Relaxed structures: Zn5S3Se2

One point defect at a time was put into Zn5S3Se2: S vacancy (site 1 of 3); S vacancy (site 2 of 3); S vacancy (site 3 of 3). The perfect cell has 30 atoms. Its lattice was held, and the atoms relaxed.

A neutral S vacancy (site 1 of 3) in Zn5S3Se2 (Cm), 30-atom cell, relaxed in PBEsol:
29
Lattice="-5.7928 3.3445 0 5.7928 3.3445 0 -1.9309 -1.1148 -15.8191" pbc="T T T"
Zn 0.066 2.134 -15.762
Zn -1.991 5.484 -15.764
Zn -3.867 2.276 -15.711
S -3.875 2.234 -13.404
S 0.019 2.224 -13.435
S 3.849 2.227 -13.436
Zn -1.922 3.343 -12.681
Zn -0.02 0.012 -12.636
Zn 1.937 3.348 -12.632
S -1.928 3.398 -10.36
S -0.019 0.066 -10.298
S 1.944 3.412 -10.296
Zn 1.947 1.165 -9.577
Zn -0.018 4.512 -9.569
Zn -1.933 1.221 -9.485
Se 2.016 1.188 -7.132
Se -0.086 4.535 -7.128
Se -1.932 1.382 -7.004
Zn 0.018 0.117 -6.363
Zn 1.912 3.458 -6.364
Zn -1.933 3.584 -5.735
S -5.846 3.298 -4.023
S 1.982 3.296 -4.024
Zn -1.931 5.009 -3.637
Zn -4.168 2.03 -3.157
Zn 0.305 2.031 -3.154
Se -1.928 5.49 -1.023
Se -3.844 2.183 -0.789
Se -0.018 2.188 -0.786

A neutral S vacancy (site 2 of 3) in Zn5S3Se2 (Cm), 30-atom cell, relaxed in PBEsol:
29
Lattice="-5.7928 3.3445 0 5.7928 3.3445 0 -1.9309 -1.1148 -15.8191" pbc="T T T"
Zn -3.897 2.21 -15.682
Zn -0.102 2.218 -15.603
Zn -1.992 5.491 -15.603
S -3.943 2.183 -13.358
S -0.179 2.208 -13.269
S -2.039 5.43 -13.269
Zn -5.894 3.273 -12.665
Zn 1.819 3.293 -12.665
Zn -2.126 3.232 -12.187
S 0.014 0.101 -10.346
S 2.025 3.306 -10.346
Zn -2.006 1.526 -9.851
Zn -3.543 4.189 -9.851
Zn 0.416 4.699 -9.489
Se -1.876 1.195 -7.326
Se -3.765 4.467 -7.326
Se 0.025 4.474 -7.147
Zn 0.061 0.079 -6.364
Zn 2.03 3.357 -6.364
Zn -1.946 3.336 -6.242
S 0.011 0.016 -4.017
S 1.95 3.346 -4.017
S -1.919 3.352 -3.937
Zn -3.872 2.224 -3.224
Zn 0.026 2.224 -3.211
Zn 3.87 2.255 -3.211
Se -3.915 2.199 -0.761
Se -0.046 2.161 -0.745
Se 3.78 2.224 -0.745

A neutral S vacancy (site 3 of 3) in Zn5S3Se2 (Cm), 30-atom cell, relaxed in PBEsol:
29
Lattice="-5.7928 3.3445 0 5.7928 3.3445 0 -1.9309 -1.1148 -15.8191" pbc="T T T"
Zn -3.977 2.174 -15.77
Zn -0.105 2.158 -15.77
Zn 3.651 2.108 -15.079
S -3.784 2.193 -13.439
S 0.007 2.316 -13.439
Zn 2.193 3.132 -12.903
Zn -1.983 3.678 -12.903
Zn 0.42 0.243 -12.566
S 2.037 3.346 -10.507
S -1.876 3.436 -10.507
S 0.067 0.039 -10.332
Zn -1.905 1.2 -9.703
Zn 0.086 4.439 -9.703
Zn 2.041 1.178 -9.598
Se -1.948 1.131 -7.221
Se 1.954 1.128 -7.157
Se 0.005 4.437 -7.221
Zn -0.013 -0.007 -6.32
Zn -1.919 3.331 -6.222
Zn 1.926 3.362 -6.222
S -0.054 -0.031 -3.989
S -1.982 3.301 -3.887
S 1.868 3.322 -3.887
Zn 3.829 2.211 -3.179
Zn -0.058 2.15 -3.118
Zn -3.96 2.22 -3.118
Se 3.833 2.213 -0.728
Se -0.115 2.019 -0.638
Se 1.692 5.58 -0.638
